Relaxed structures: Sr2TiNbO6

In Sr2TiNbO6, every Nb atom was replaced by Ta or Bi. Each began in the structure of Sr2TiNbO6, and the atoms and the lattice relaxed within its symmetry.

Sr2TiTaO6 (P4/mmm), relaxed in PBEsol (VASP):
{"group": "P4/mmm", "cell": {"a": 5.603, "c": 3.974}, "sites": [["O", "1a", 0, 0, 0], ["O", "1c", 0.5, 0.5, 0], ["O", "4k", 0.2498, 0.2498, 0.5], ["Sr", "2f", 0, 0.5, 0], ["Ta", "1d", 0.5, 0.5, 0.5], ["Ti", "1b", 0, 0, 0.5]]}

Sr2TiBiO6 (P4/mmm), held on the lattice of Sr2TiNbO6, relaxed in PBEsol (VASP):
{"group": "P4/mmm", "cell": {"a": 5.593, "c": 3.971}, "sites": [["Bi", "1d", 0.5, 0.5, 0.5], ["O", "1a", 0, 0, 0], ["O", "1c", 0.5, 0.5, 0], ["O", "4k", 0.2359, 0.2359, 0.5], ["Sr", "2f", 0, 0.5, 0], ["Ti", "1b", 0, 0, 0.5]]}
